Relaxed structures: Y3Zn2Si4

One point defect at a time was put into Y3Zn2Si4: Zn-on-Si antisite (next to 1 Si and 2 Zn); Y-on-Zn antisite; Y interstitial. The perfect cell has 27 atoms. Its lattice was held, and the atoms relaxed.

Y3Zn2Si4 (C2/m), relaxed in PBEsol:
{"group": "C2/m", "cell": {"a": 10.542, "b": 4.053, "c": 7.991, "beta": 101.56}, "sites": [["Si", "4i", 0.0596, 0, 0.3918], ["Si", "4i", 0.2191, 0.5, 0.0539], ["Y", "2a", 0, 0, 0], ["Y", "4i", 0.1652, 0.5, 0.671], ["Zn", "4i", 0.1109, 0.5, 0.2796]]}

A neutral Zn-on-Si antisite (next to 1 Si and 2 Zn) in Y3Zn2Si4 (C2/m), 27-atom cell, relaxed in r2SCAN:
27
Lattice="1.513 0 -7.906 -5.3491 -6.105 -0.0364 -5.3491 6.105 -0.0364" pbc="T T T"
Si -6.929 -2.043 -7.537
Si -1.549 0 -7.481
Si -6.929 2.043 -7.537
Zn -3.086 -4.069 -5.732
Zn -3.094 0 -5.732
Zn -3.086 4.069 -5.732
Y -6.099 0 -5.366
Y -6.104 -4.058 -5.349
Y -6.104 4.058 -5.349
Zn -9.13 0 -4.86
Si -3.789 -2.034 -4.846
Si -3.789 2.034 -4.846
Si -5.381 -2.04 -3.132
Si -0.031 0 -3.089
Si -5.381 2.04 -3.132
Y -3.088 -4.049 -2.622
Y -3.083 0 -2.619
Y -3.088 4.049 -2.622
Zn -6.11 -4.077 -2.25
Zn -6.148 0 -2.289
Zn -6.11 4.077 -2.25
Si -7.616 0 -0.475
Si -2.259 -2.044 -0.442
Si -2.259 2.044 -0.442
Y -10.691 0 -0.084
Y -5.342 -2.024 -0.039
Y -5.342 2.024 -0.039

A neutral Zn-on-Si antisite (next to 1 Si and 2 Zn) in Y3Zn2Si4 (C2/m), 27-atom cell, relaxed in PBEsol:
27
Lattice="1.573 0 -7.8348 -5.271 -6.0789 0.0194 -5.271 6.0789 0.0194" pbc="T T T"
Si -6.751 -2.032 -7.381
Si -1.444 0 -7.375
Si -6.751 2.032 -7.381
Zn -2.977 -4.052 -5.636
Zn -2.979 0 -5.631
Zn -2.977 4.052 -5.636
Y -5.942 0 -5.251
Y -5.953 -4.036 -5.228
Y -5.953 4.036 -5.228
Si -3.679 -2.026 -4.749
Zn -8.933 0 -4.699
Si -3.679 2.026 -4.749
Si -0.004 0 -3.062
Si -5.279 -2.031 -3.046
Si -5.279 2.031 -3.046
Y -3.026 -4.025 -2.556
Y -3.025 0 -2.552
Y -3.026 4.025 -2.556
Zn -6.005 -4.06 -2.166
Zn -6.056 0 -2.216
Zn -6.005 4.06 -2.166
Si -2.217 -2.034 -0.412
Si -7.5 0 -0.396
Si -2.217 2.034 -0.412
Y -5.263 -2.012 0.014
Y -10.531 0 0.025
Y -5.263 2.012 0.014

A neutral Y-on-Zn antisite in Y3Zn2Si4 (C2/m), 27-atom cell, relaxed in r2SCAN:
27
Lattice="1.513 0 -7.906 -5.3491 -6.105 -0.0364 -5.3491 6.105 -0.0364" pbc="T T T"
Y 1.471 0 -7.899
Y -3.95 -2.324 -7.804
Y -3.95 2.324 -7.804
Si -1.603 0 -7.553
Si -6.928 -2.044 -7.514
Si -6.928 2.044 -7.514
Zn -3.191 0 -5.872
Zn -3.087 -4.094 -5.714
Zn -3.087 4.094 -5.714
Y -0.771 -1.994 -5.345
Y -6.125 0 -5.334
Y -0.771 1.994 -5.345
Si -3.789 -2.057 -4.859
Si -9.114 0 -4.857
Si -3.789 2.057 -4.859
Si -5.487 -2.081 -3.264
Si -5.487 2.081 -3.264
Si -0.019 0 -3.12
Y -2.845 0 -2.893
Y -3.076 -4.077 -2.632
Y -3.076 4.077 -2.632
Zn -6.098 -4.089 -2.253
Zn -6.098 4.089 -2.253
Y -5.369 0 -1.606
Si -2.368 -2.024 -0.514
Si -7.78 0 -0.534
Si -2.368 2.024 -0.514

A neutral Y-on-Zn antisite in Y3Zn2Si4 (C2/m), 27-atom cell, relaxed in PBEsol:
27
Lattice="1.573 0 -7.8348 -5.271 -6.0789 0.0194 -5.271 6.0789 0.0194" pbc="T T T"
Y 1.54 0 -7.833
Y -3.839 -2.319 -7.68
Y -3.839 2.319 -7.68
Si -6.756 -2.032 -7.366
Si -1.432 0 -7.368
Si -6.756 2.032 -7.366
Zn -3.119 0 -5.811
Zn -2.971 -4.077 -5.612
Zn -2.971 4.077 -5.612
Y -0.698 -1.994 -5.275
Y -0.698 1.994 -5.275
Y -5.984 0 -5.206
Si -3.684 -2.05 -4.761
Si -3.684 2.05 -4.761
Si -8.928 0 -4.711
Si -5.385 -2.054 -3.166
Si -5.385 2.054 -3.166
Si 0.02 0 -3.084
Y -2.777 0 -2.864
Y -8.278 -2.009 -2.553
Y -8.278 2.009 -2.553
Zn -5.989 -4.068 -2.165
Zn -5.989 4.068 -2.165
Y -5.193 0 -1.484
Si -2.377 -1.998 -0.519
Si -7.627 0 -0.463
Si -2.377 1.998 -0.519

A neutral Y interstitial in Y3Zn2Si4 (C2/m), 27-atom cell, relaxed in r2SCAN:
28
Lattice="1.513 0 -7.906 -5.3491 -6.105 -0.0364 -5.3491 6.105 -0.0364" pbc="T T T"
Y -3.915 -1.891 -7.873
Y -3.915 5.961 -7.873
Si -6.914 -2.026 -7.51
Si -1.565 -0.009 -7.474
Y -5.471 2.035 -6.23
Zn -3.026 -4.07 -5.765
Zn -3.248 0.108 -5.77
Zn -3.248 3.962 -5.77
Y -6.033 -4.07 -5.331
Y -6.293 -0.453 -5.157
Y -0.944 -1.582 -5.121
Si -9.157 -0.012 -4.859
Si -3.808 -2.023 -4.822
Si -3.382 2.035 -4.458
Si -5.397 2.035 -3.265
Si -5.329 -2.045 -3.033
Si 0.02 0.01 -2.997
Y -8.345 2.035 -2.834
Y -8.392 -1.967 -2.594
Y -3.043 -0.068 -2.558
Zn -6.017 -4.07 -2.151
Zn -6.13 0.022 -2.232
Zn -6.13 4.048 -2.232
Si -2.303 -2.114 -0.372
Si -7.652 0.079 -0.409
Y -5.01 2.035 -0.383
Si -2.203 2.035 -0.378
Si -3.637 -4.07 -0.071

A neutral Y interstitial in Y3Zn2Si4 (C2/m), 27-atom cell, relaxed in PBEsol:
28
Lattice="1.573 0 -7.8348 -5.271 -6.0789 0.0194 -5.271 6.0789 0.0194" pbc="T T T"
Y -3.781 -1.873 -7.738
Y -3.781 5.926 -7.738
Si -6.741 -2.021 -7.352
Si -1.47 -0.005 -7.372
Y -5.34 2.026 -6.119
Zn -2.924 -4.053 -5.682
Zn -3.142 0.115 -5.669
Zn -3.142 3.937 -5.669
Y -5.881 -4.053 -5.207
Y -0.866 -1.59 -5.062
Y -6.137 -0.437 -5.043
Si -3.695 -2.012 -4.727
Si -8.966 -0.015 -4.708
Si -3.252 2.026 -4.347
Si -5.283 2.026 -3.186
Si 0.057 0.007 -2.96
Si -5.214 -2.033 -2.94
Y -8.188 2.026 -2.72
Y -8.242 -1.958 -2.47
Y -2.971 -0.068 -2.49
Zn -6.019 0.023 -2.147
Zn -6.019 4.029 -2.147
Zn -5.882 -4.053 -2.043
Si -2.273 -2.11 -0.35
Si -7.544 0.083 -0.331
Y -4.953 2.026 -0.321
Si -2.161 2.026 -0.349
Si -3.649 -4.053 -0.079
